ScBN2 (R32)

ScBN2 was derived from AlBN2 (R32; itself made from BN by substitution) by replacing Al by Sc.

Method
We optimised the atoms and lattice with plane-wave rev-vdW-DF2 in VASP, keeping the symmetry.

Computing times, on virtual CPUs of a shared server
Method | k-points | One run
rev-vdW-DF2 (VASP) | 8×8×8 | 4.2 min on 12 CPUs
One run is the wall time to compute the 12-atom cell from scratch, at fixed geometry with those k-points, plus any analysis of its bands, orbitals and charges, which differs between methods.

A machine-learned potential finds that this structure, once disturbed, distorts and gains at least 272 meV per atom.

Structure
{"space_group": "R32 (No. 155, hexagonal axes)", "abc_angstrom": [4.991, 4.991, 19.083], "angles": [90, 90, 120], "sites": [["B", "6c", 0, 0, 0.1589], ["B", "3a", 0, 0, 0], ["N", "9d", 0, 0.711, 0], ["N", "9e", 0, 0.4259, 0.5], ["Sc", "6c", 0, 0, 0.2883], ["Sc", "3b", 0, 0, 0.5]]}

Sc has 3 N at 1.98 to 2.13 Å; B has 3 N at 1.44 to 1.49 Å.

Properties
Band gap (eV): rev-vdW-DF2 gives 0.08
Formation energy (eV/atom): rev-vdW-DF2 gives −1.145
Volume per atom (Å³): rev-vdW-DF2 gives 11.43

The rev-vdW-DF2 gap is so narrow that the bands may be crossed or inverted.